HgBiAs (P3m1)

The starting structure is a calculated one from the Alexandria database (agm001277473).

We optimised the atoms and lattice with plane-wave r2SCAN in our DFT code, keeping the symmetry. We then ran r2SCAN+SOC (our DFT code) on the result. For comparison we relaxed it with PBEsol (our DFT code) and the machine-learned potential PET-OMat-S.

Computing times, on virtual CPUs of a shared AMD EPYC server
Method | k-points | One run
r2SCAN (our DFT code) | 11×11×7 | 51 s on 1 CPU
r2SCAN (VASP) | 11×11×7 | not given
PBEsol (our DFT code) | 11×11×7 | 30 s on 1 CPU
MS-B86bl (VASP) | 11×11×7 | not given
r2SCAN+SOC (our DFT code) | 11×11×7 | 1.9 min on 1 CPU
HISS+SOC (our DFT code) | 6×6×4 | 1.8 min on 4 CPUs
HSE06 (our DFT code) | 6×6×4 | 64 s on 1 CPU
PET-OMat-S | n/a | under 1 s on 1 CPU
One run is the wall time to compute the 3-atom cell from scratch, at fixed geometry with those k-points, plus any analysis of its bands, orbitals and charges, which differs between methods.

The Fermi velocity is from interpolated bands, which at times puts it 10 to 20% too low. The density of states is a broadened average over interpolated bands, and can be 20% or more from the value at the Fermi level itself.

Formation energy (eV/atom): r2SCAN gives 0.051, PBEsol gives 0.053, PET-OMat-S gives 0.054
Volume per atom (Å³): r2SCAN gives 29.27, PBEsol gives 26.33, PET-OMat-S gives 29.63
Bulk modulus (GPa): PBEsol gives 38, PET-OMat-S gives 27
Density of states at E_F (states/eV per atom): r2SCAN gives 0.22, PBEsol gives 0.34, r2SCAN+SOC gives 0.26
Shear modulus (GPa): PBEsol gives 16, PET-OMat-S gives 10
Debye temperature from elasticity (K): PBEsol gives 141, PET-OMat-S gives 111
Highest phonon at Γ (cm⁻¹): PBEsol gives 142, PET-OMat-S gives 157
Mean Fermi velocity (10⁵ m/s): r2SCAN gives 7.0, PBEsol gives 8.1, r2SCAN+SOC gives 6.2

It has no band gap in r2SCAN.

At 0 K, PBEsol finds no imaginary vibration at the zone centre. In r2SCAN it is unstable against its elements.

data_HgBiAs
_symmetry_space_group_name_H-M 'P3m1'
_symmetry_Int_Tables_number 156
_cell_length_a 4.139
_cell_length_b 4.139
_cell_length_c 5.919
_cell_angle_alpha 90
_cell_angle_beta 90
_cell_angle_gamma 120
loop_
_atom_site_label
_atom_site_fract_x
_atom_site_fract_y
_atom_site_fract_z
As1 0.6667 0.3333 0.6573
Hg1 0 0 0.0016
Bi1 0.3333 0.6667 0.4047